Relaxed structures: NaTiS2

Films of NaTiS2 with (11-20) faces were cut to different thicknesses. Each has the bulk's composition, and bare surfaces. The in-plane lattice was held at the bulk's, and all atoms relaxed.

The (11-20) surface of NaTiS2 (R-3m), 3.5 Å film, relaxed in r2SCAN:
8
Lattice="6.9592 -0.0447 0 -1.7561 5.8622 0 0 0 14.7368" pbc="T T F"
S 1.685 1.122 6.262
S 3.518 4.695 6.262
Na -0.878 2.931 6.444
Ti 3.48 -0.022 7.288
Ti 2.602 2.909 7.448
Na 0 0 8.293
S 4.396 1.764 8.475
S 0.807 4.053 8.475

The (11-20) surface of NaTiS2 (R-3m), 3.5 Å film, relaxed in PBEsol:
8
Lattice="6.9879 -0.0002 0 -1.7265 5.7634 0 0 0 14.7368" pbc="T T F"
S 1.69 1.106 6.285
S 3.571 4.657 6.285
Na -0.863 2.882 6.434
Ti 3.494 0 7.293
Ti 2.631 2.882 7.444
Na 0 0 8.303
S 4.435 1.775 8.452
S 0.827 3.988 8.452

The (11-20) surface of NaTiS2 (R-3m), 6.9 Å film, relaxed in r2SCAN:
16
Lattice="6.9592 -0.0447 0 -1.7561 5.8622 0 0 0 18.2103" pbc="T T F"
S 1.809 1.381 6.277
Na -0.878 2.931 6.263
S 3.394 4.436 6.277
Ti 3.48 -0.022 7.031
Na 0 0 7.904
Ti 2.602 2.909 8.161
S 4.627 1.512 8.327
S 0.576 4.306 8.327
S 1.454 1.374 9.883
S 3.749 4.443 9.883
Ti 3.48 -0.022 10.049
Na -0.878 2.931 10.306
Ti 2.602 2.909 11.179
Na 0 0 11.947
S 4.272 1.505 11.934
S 0.931 4.312 11.934

The (11-20) surface of NaTiS2 (R-3m), 6.9 Å film, relaxed in PBEsol:
16
Lattice="6.9879 -0.0002 0 -1.7265 5.7634 0 0 0 18.2103" pbc="T T F"
S 1.816 1.395 6.314
Na -0.863 2.882 6.299
S 3.445 4.368 6.314
Ti 3.494 0 7.04
Na 0 0 7.91
Ti 2.631 2.882 8.182
S 4.648 1.505 8.341
S 0.614 4.259 8.341
S 1.477 1.377 9.869
S 3.785 4.386 9.869
Ti 3.494 0 10.028
Na -0.863 2.882 10.3
Ti 2.631 2.882 11.17
Na 0 0 11.911
S 4.308 1.487 11.897
S 0.953 4.276 11.897

The (11-20) surface of NaTiS2 (R-3m), 10.4 Å film, relaxed in r2SCAN:
24
Lattice="6.9592 -0.0447 0 -1.7561 5.8622 0 0 0 21.6839" pbc="T T F"
Na -0.878 2.931 6.205
S 1.768 1.382 6.276
S 3.435 4.435 6.276
Ti 3.48 -0.022 7.013
Na 0 0 8.025
Ti 2.602 2.909 8.039
S 4.657 1.548 8.245
S 0.546 4.27 8.245
Ti 3.48 -0.022 9.815
S 1.591 1.554 9.91
S 3.612 4.263 9.91
Na -0.878 2.931 10.143
Na 0 0 11.541
S 4.49 1.332 11.774
S 0.713 4.485 11.774
Ti 2.602 2.909 11.869
S 1.424 1.338 13.439
S 3.779 4.479 13.439
Ti 3.48 -0.022 13.645
Na -0.878 2.931 13.659
Ti 2.602 2.909 14.671
S 4.313 1.504 15.408
S 0.89 4.313 15.408
Na 0 0 15.479

The (11-20) surface of NaTiS2 (R-3m), 10.4 Å film, relaxed in PBEsol:
24
Lattice="6.9879 -0.0002 0 -1.7265 5.7634 0 0 0 21.6839" pbc="T T F"
S 1.833 1.403 6.344
Na -0.863 2.882 6.279
S 3.428 4.361 6.344
Ti 3.494 0 7.057
Na 0 0 7.971
S 4.651 1.497 8.342
Ti 2.631 2.882 8.326
S 0.61 4.266 8.342
S 1.541 1.485 9.932
S 3.72 4.278 9.932
Ti 3.494 0 10.062
Na -0.863 2.882 10.115
Na 0 0 11.569
Ti 2.631 2.882 11.622
S 4.583 1.396 11.751
S 0.678 4.367 11.751
S 1.473 1.385 13.341
S 3.788 4.379 13.341
Ti 3.494 0 13.358
Na -0.863 2.882 13.713
Ti 2.631 2.882 14.627
S 4.291 1.479 15.34
S 0.97 4.284 15.34
Na 0 0 15.405

The (11-20) surface of NaTiS2 (R-3m), 13.9 Å film, relaxed in r2SCAN:
32
Lattice="6.9592 -0.0447 0 -1.7561 5.8622 0 0 0 25.1574" pbc="T T F"
Na -0.878 2.931 6.189
S 1.764 1.387 6.265
S 3.439 4.431 6.265
Ti 3.48 -0.022 6.993
Na 0 0 7.994
Ti 2.602 2.909 8.035
S 4.656 1.532 8.226
S 0.547 4.285 8.226
Ti 3.48 -0.022 9.831
S 1.57 1.542 9.898
S 3.633 4.275 9.898
Na -0.878 2.931 10.058
Na 0 0 11.634
S 4.538 1.366 11.71
S 0.665 4.452 11.71
Ti 2.602 2.909 11.755
Ti 3.48 -0.022 13.402
S 1.543 1.521 13.447
S 3.66 4.297 13.447
Na -0.878 2.931 13.523
Na 0 0 15.1
S 4.511 1.344 15.259
Ti 2.602 2.909 15.326
S 0.692 4.473 15.259
S 1.425 1.354 16.931
S 3.778 4.463 16.931
Ti 3.48 -0.022 17.122
Na -0.878 2.931 17.164
Ti 2.602 2.909 18.165
S 4.317 1.499 18.893
S 0.886 4.318 18.893
Na 0 0 18.969

The (11-20) surface of NaTiS2 (R-3m), 13.9 Å film, relaxed in PBEsol:
32
Lattice="6.9879 -0.0002 0 -1.7265 5.7634 0 0 0 25.1574" pbc="T T F"
Na -0.863 2.882 6.282
S 1.79 1.396 6.354
S 3.472 4.367 6.354
Ti 3.494 0 7.047
Na 0 0 8.033
Ti 2.631 2.882 8.185
S 4.664 1.511 8.313
S 0.598 4.253 8.313
Ti 3.494 0 9.953
S 1.572 1.525 9.951
S 3.69 4.238 9.951
Na -0.863 2.882 10.095
Na 0 0 11.653
S 4.567 1.371 11.729
Ti 2.631 2.882 11.75
S 0.694 4.392 11.729
Ti 3.494 0 13.407
S 1.557 1.51 13.428
S 3.704 4.253 13.428
Na -0.863 2.882 13.505
Na 0 0 15.063
S 4.553 1.356 15.207
Ti 2.631 2.882 15.205
S 0.708 4.407 15.207
S 1.461 1.371 16.844
S 3.8 4.392 16.844
Ti 3.494 0 16.972
Na -0.863 2.882 17.124
Ti 2.631 2.882 18.111
S 4.335 1.485 18.804
S 0.926 4.278 18.804
Na 0 0 18.876
